Relaxed structures: TaTi

Films of TaTi with (110) faces were cut to different thicknesses. Each has the bulk's composition, and bare surfaces. The in-plane lattice was held at the bulk's, and all atoms relaxed.

The (110) surface of TaTi (Pm-3m), 4.6 Å film, relaxed in PBE (VASP):
4
Lattice="3.2711 0 0 0 4.6261 0 0 0 15.3132" pbc="T T F"
Ti 0 2.313 6.47
Ta 1.636 0 6.808
Ta 1.636 2.313 8.506
Ti 0 0 8.843

The (110) surface of TaTi (Pm-3m), 6.9 Å film, relaxed in PBE (VASP):
6
Lattice="3.2711 0 0 0 4.6261 0 0 0 17.6264" pbc="T T F"
Ti 0 2.313 6.577
Ta 1.636 0 6.652
Ti 0 0 8.813
Ta 1.636 2.313 8.813
Ta 1.636 0 10.974
Ti 0 2.313 11.049

The (110) surface of TaTi (Pm-3m), 9.3 Å film, relaxed in PBE (VASP):
8
Lattice="3.2711 0 0 0 4.6261 0 0 0 19.9396" pbc="T T F"
Ti 0 2.313 6.452
Ta 1.636 0 6.747
Ta 1.636 2.313 8.636
Ti 0 0 8.919
Ti 0 2.313 11.021
Ta 1.636 0 11.303
Ta 1.636 2.313 13.193
Ti 0 0 13.487

The (110) surface of TaTi (Pm-3m), 11.6 Å film, relaxed in PBE (VASP):
10
Lattice="3.2711 0 0 0 4.6261 0 0 0 22.2528" pbc="T T F"
Ti 0 2.313 6.522
Ta 1.636 0 6.712
Ta 1.636 2.313 8.727
Ti 0 0 8.849
Ta 1.636 0 11.126
Ti 0 2.313 11.126
Ti 0 0 13.403
Ta 1.636 2.313 13.526
Ta 1.636 0 15.54
Ti 0 2.313 15.731
